Crystal record: CaInFeF6 (P3m1)

This crystal was derived from BaInVF6 (P3m1) by replacing V by Fe, then replacing Ba by Ca.

Method
HSE06: hybrid DFT (our DFT code), gave the structure
r2SCAN: meta-GGA DFT (our DFT code), relaxed for itself
SevenNet-0: machine-learned potential, relaxed for itself

Computing times, on virtual CPUs of a shared AMD EPYC server
Method | k-points | One run
HSE06 (our DFT code) | 4×4×4 | 82 s on 2 CPUs
r2SCAN (our DFT code) | 5×5×5 | 73 s on 1 CPU
r2SCAN+rVV10 (our DFT code) | 5×5×5 | 30 s on 1 CPU
SevenNet-0 | n/a | under 1 s on 1 CPU
PBEsol+DMFT (w2dynamics) | 8×8×8 | not given
One run is the wall time to compute the 9-atom cell from scratch, at fixed geometry with those k-points, plus any analysis of its bands, orbitals and charges, which differs between methods. Semilocal runs correct the energies, forces and stresses of HSE06 (our DFT code) for a coarse k-mesh, and a single run's time leaves them out. DMFT's k-points and times are for primitive cells, which can have fewer atoms, and one run covers its bands and all the iterations of its loop.

A machine-learned potential finds that this structure, once disturbed, distorts and gains at least 74 meV per atom. The HSE06 k-mesh is coarse, which can put its gap about 0.05 eV off. Bulk CaInFeF6 was computed with parallel spins. At its relaxed geometry under PBEsol, the lower of two antiparallel starts ends within 15 meV per magnetic atom, so the true order is left open.

Structure
The crystal is trigonal (P3m1). Its primitive cell in extended XYZ format, in Å:
9
Lattice="5.7721 0 0 -2.886 4.9988 0 0 0 4.7175" pbc="T T T"
F 1.508 2.462 4.216
F 2.886 0.075 4.216
F 4.264 2.462 4.216
F 4.311 0.844 2.063
F 2.886 3.312 2.063
F 1.461 0.844 2.063
Fe 2.886 1.666 3.16
In 0 3.333 2.371
Ca 0 0 0.618

Properties
Property | HSE06 | r2SCAN | SevenNet-0
Band gap (eV) | 2.03 | 0.50 | n/a
Formation energy (eV/atom) | −2.775 | −2.835 | n/a
Spin moment per atom (μB) | 0.56 | 0.56 | n/a
Volume per atom (Å³) | 15.12 | 13.96 | 15.71
Harmonic-mean hole mass (m_e) | n/a | 1.88 | n/a
Highest TO phonon at Γ (cm⁻¹) | 539 | 520 | 464

Local-orbital PBEsol in the program SIESTA disagrees on the volume per atom, giving 12.55 Å³. Dynamical mean-field theory (PBEsol+DMFT in w2dynamics; U = 7.2 eV and J = 0.82 eV on Fe d; a static U of 12 eV on F p) describes the paramagnet at 600 K. Such results depend on U and J, and a gap is typically 0.6 eV off. The paramagnet is an insulator, whose states are 0% Fe d just below the gap and 91% just above. It has a gap of about 4.4 eV and unscreened d moments of up to 4.8 μB.

Stability
At 0 K, HSE06 finds it unstable, with imaginary vibration at the zone centre (down to 117i cm⁻¹).